MgMn3Ge2O8 (C2/m)

The starting structure is that of Mg2SiO4 (P-3m1), with the Mg on one of its sites replaced by Mn, and Si replaced by Ge.

Method
VASP relaxed the atoms and the lattice in PBE+U, with PBE PAW potentials (O, Mg, Mn_pv, Ge_d), a 520 eV cutoff, Gaussian smearing of 0.05 eV, U = 3.9 eV on Mn d and 4×4×2 k-points along the computed cell's own vectors. r2SCAN was run once at that geometry, with no U, from the same starting spins. The spins are collinear and spin–orbit coupling is left out, so no moment has an orbital part. An atom's moment is the part within a sphere round it, so the atoms' moments needn't add up to the cell's. In a test, such moments on V to Ni lay typically 0.2 to 0.4 μB from measured ordered moments. In a test, a search of spin orders like the one below ended with antiparallel spins for three in four known antiferromagnets, and with parallel ones for seven in eight ferromagnets.

Computing times, on virtual CPUs of a shared server
Method | k-points | Work | Runs | Total CPU time
PBE+U (VASP) | 4×4×2 | 1 cell of 28 atoms, relaxed | 8 | 3.2 h
r2SCAN (VASP) | 4×4×2 | 1 cell of 28 atoms, fixed geometry | 1 | 55 min
A total includes any relaxation, mostly from another method's geometry, and further runs for band edges, spin states, other properties or references, whose cells and meshes can differ.

The relaxed crystal lies within 0.1 Å of the higher symmetry P-3m1. In a test of crystals so near a higher symmetry, about one in twenty had stopped over 1 meV per atom short of its minimum. The PBE+U formation energy is against the pure elements, each relaxed by the same method but with no U on Mn. It includes the fitted corrections of Wang et al. (2021) that the Materials Project uses: −0.687 eV for each O and −1.668 eV for each Mn. In a test on known compounds, such values lay typically 0.05 eV per atom from measured enthalpies, and over 0.18 in one case of ten. It doesn't show whether the crystal is stable against other compounds.

Results
Net spin moment of the 28-atom cell: PBE+U gives 0.00 μB, r2SCAN gives 0.00 μB
Formation energy: PBE+U gives −2.185 eV/atom
Volume: PBE+U gives 12.41 Å³ per atom

In PBE+U the state given has antiparallel spins that cancel, and a gap at the computed k-points. Its spins started with sizes of 5 μB on Mn. The cell was doubled to hold this order. The crystal was first relaxed from a start with parallel spins, and two other patterns of signs were then tried at that geometry. The lower lay 25 meV per atom of Mn below the first state, so it was relaxed in its turn and is the one given. The first had parallel spins, with a net moment of 30.00 μB for this cell. An order that wasn't tried may lie lower. The relaxation kept the symmetry of the atoms and their starting spins. Any distortions of under 0.02 Å were then averaged out. The crystal started in the space group P-3m1 and ended in C2/m. That change may belong to this one state at 0 K, and need not be seen in a sample.

Structure
The crystal is monoclinic (C2/m). Its 28-atom cell in extended XYZ format, in Å:
28
Lattice="6.1878 0.0264 0.0089 -3.071 5.372 -0.0089 0.0148 -0.0086 10.4311" pbc="T T T"
O 0.01 3.593 1.431
O 4.511 0.994 1.143
O 3.114 1.801 3.785
O 3.11 3.427 1.134
O 1.704 0.992 1.134
O -1.387 4.4 4.072
O 0.014 1.967 4.081
O 1.42 4.403 4.081
O 0.017 3.589 6.647
O 4.519 0.99 6.359
O 3.122 1.797 9
O 3.117 3.423 6.35
O 1.711 0.987 6.35
O -1.38 4.395 9.288
O 0.022 1.963 9.297
O 1.428 4.398 9.297
Mg 0 0 0
Mg 0.007 -0.004 5.216
Mn 3.098 0.011 2.612
Mn -1.532 2.684 2.603
Mn 1.562 2.697 2.608
Mn 3.105 0.007 7.828
Mn -1.524 2.68 7.819
Mn 1.57 2.693 7.823
Ge 0.015 3.59 4.883
Ge 3.109 1.804 0.333
Ge 0.023 3.586 10.098
Ge 3.116 1.8 5.548

Spin moments in μB, in the same order of atoms:
PBE+U: 0.02 0.04 0.02 0.00 0.00 0.04 0.00 0.00 −0.02 −0.04 −0.02 0.00 0.00 −0.04 0.00 0.00 0.00 0.00 4.61 4.61 −4.61 −4.61 −4.61 4.61 0.00 0.00 0.00 0.00
r2SCAN: 0.02 0.07 0.02 0.00 0.00 0.07 0.00 0.00 −0.02 −0.07 −0.02 0.00 0.00 −0.07 0.00 0.00 0.00 0.00 4.53 4.53 −4.52 −4.53 −4.53 4.52 0.00 0.00 0.00 0.00